Relaxed structures: CuInSe2

Biaxial strain was applied to CuInSe2 in the (0001) plane. Positive strain is tensile. The atoms and the rest of the lattice relaxed, so that the only stress is the imposed one.

CuInSe2 (R-3m), relaxed in r2SCAN:
{"group": "R-3m", "cell": {"a": 3.869, "c": 18.738}, "sites": [["Cu", "3a", 0, 0, 0], ["In", "3b", 0, 0, 0.5], ["Se", "6c", 0, 0, 0.2567]]}

CuInSe2 (R-3m), relaxed in HISS:
{"group": "R-3m", "cell": {"a": 3.869, "c": 18.88}, "sites": [["Cu", "3a", 0, 0, 0], ["In", "3b", 0, 0, 0.5], ["Se", "6c", 0, 0, 0.2513]]}

CuInSe2 (R-3m), -1.5% biaxial strain in the (0001) plane, relaxed in r2SCAN:
{"group": "R-3m", "cell": {"a": 3.812, "c": 18.982}, "sites": [["Cu", "3a", 0, 0, 0], ["In", "3b", 0, 0, 0.5], ["Se", "6c", 0, 0, 0.2568]]}

CuInSe2 (R-3m), -1.5% biaxial strain in the (0001) plane, relaxed in PBEsol:
{"group": "R-3m", "cell": {"a": 3.766, "c": 18.878}, "sites": [["Cu", "3a", 0, 0, 0], ["In", "3b", 0, 0, 0.5], ["Se", "6c", 0, 0, 0.2596]]}

CuInSe2 (R-3m), -1.5% biaxial strain in the (0001) plane, relaxed in HSE06:
{"group": "R-3m", "cell": {"a": 3.82, "c": 19.066}, "sites": [["Cu", "3a", 0, 0, 0], ["In", "3b", 0, 0, 0.5], ["Se", "6c", 0, 0, 0.2535]]}

CuInSe2 (R-3m), -1.5% biaxial strain in the (0001) plane, relaxed in HISS:
{"group": "R-3m", "cell": {"a": 3.811, "c": 19.104}, "sites": [["Cu", "3a", 0, 0, 0], ["In", "3b", 0, 0, 0.5], ["Se", "6c", 0, 0, 0.2515]]}

CuInSe2 (R-3m), +1.5% biaxial strain in the (0001) plane, relaxed in r2SCAN:
{"group": "R-3m", "cell": {"a": 3.928, "c": 18.499}, "sites": [["Cu", "3a", 0, 0, 0], ["In", "3b", 0, 0, 0.5], ["Se", "6c", 0, 0, 0.2567]]}

CuInSe2 (R-3m), +1.5% biaxial strain in the (0001) plane, relaxed in PBEsol:
{"group": "R-3m", "cell": {"a": 3.881, "c": 18.325}, "sites": [["Cu", "3a", 0, 0, 0], ["In", "3b", 0, 0, 0.5], ["Se", "6c", 0, 0, 0.2596]]}

CuInSe2 (R-3m), +1.5% biaxial strain in the (0001) plane, relaxed in HSE06:
{"group": "R-3m", "cell": {"a": 3.937, "c": 18.587}, "sites": [["Cu", "3a", 0, 0, 0], ["In", "3b", 0, 0, 0.5], ["Se", "6c", 0, 0, 0.2533]]}

CuInSe2 (R-3m), +1.5% biaxial strain in the (0001) plane, relaxed in HISS:
{"group": "R-3m", "cell": {"a": 3.927, "c": 18.651}, "sites": [["Cu", "3a", 0, 0, 0], ["In", "3b", 0, 0, 0.5], ["Se", "6c", 0, 0, 0.2513]]}

CuInSe2 (R-3m), +3% biaxial strain in the (0001) plane, relaxed in r2SCAN:
{"group": "R-3m", "cell": {"a": 3.986, "c": 18.268}, "sites": [["Cu", "3a", 0, 0, 0], ["In", "3b", 0, 0, 0.5], ["Se", "6c", 0, 0, 0.2566]]}

CuInSe2 (R-3m), +3% biaxial strain in the (0001) plane, relaxed in PBEsol:
{"group": "R-3m", "cell": {"a": 3.938, "c": 18.056}, "sites": [["Cu", "3a", 0, 0, 0], ["In", "3b", 0, 0, 0.5], ["Se", "6c", 0, 0, 0.2597]]}

CuInSe2 (R-3m), +3% biaxial strain in the (0001) plane, relaxed in HSE06:
{"group": "R-3m", "cell": {"a": 3.995, "c": 18.361}, "sites": [["Cu", "3a", 0, 0, 0], ["In", "3b", 0, 0, 0.5], ["Se", "6c", 0, 0, 0.2532]]}

CuInSe2 (R-3m), +3% biaxial strain in the (0001) plane, relaxed in HISS:
{"group": "R-3m", "cell": {"a": 3.985, "c": 18.433}, "sites": [["Cu", "3a", 0, 0, 0], ["In", "3b", 0, 0, 0.5], ["Se", "6c", 0, 0, 0.2511]]}

CuInSe2 (R-3m), +3% biaxial strain in the (0001) plane, other dimensions held, relaxed in r2SCAN:
{"group": "R-3m", "cell": {"a": 3.986, "c": 18.737}, "sites": [["Cu", "3a", 0, 0, 0], ["In", "3b", 0, 0, 0.5], ["Se", "6c", 0, 0, 0.2561]]}

CuInSe2 (R-3m), +3% biaxial strain in the (0001) plane, other dimensions held, relaxed in PBEsol:
{"group": "R-3m", "cell": {"a": 3.938, "c": 18.598}, "sites": [["Cu", "3a", 0, 0, 0], ["In", "3b", 0, 0, 0.5], ["Se", "6c", 0, 0, 0.2594]]}

CuInSe2 (R-3m), +3% biaxial strain in the (0001) plane, other dimensions held, relaxed in HSE06:
{"group": "R-3m", "cell": {"a": 3.995, "c": 18.82}, "sites": [["Cu", "3a", 0, 0, 0], ["In", "3b", 0, 0, 0.5], ["Se", "6c", 0, 0, 0.2522]]}

CuInSe2 (R-3m), +3% biaxial strain in the (0001) plane, other dimensions held, relaxed in HISS:
{"group": "R-3m", "cell": {"a": 3.985, "c": 18.875}, "sites": [["Cu", "3a", 0, 0, 0], ["In", "3b", 0, 0, 0.5], ["Se", "6c", 0, 0, 0.25]]}
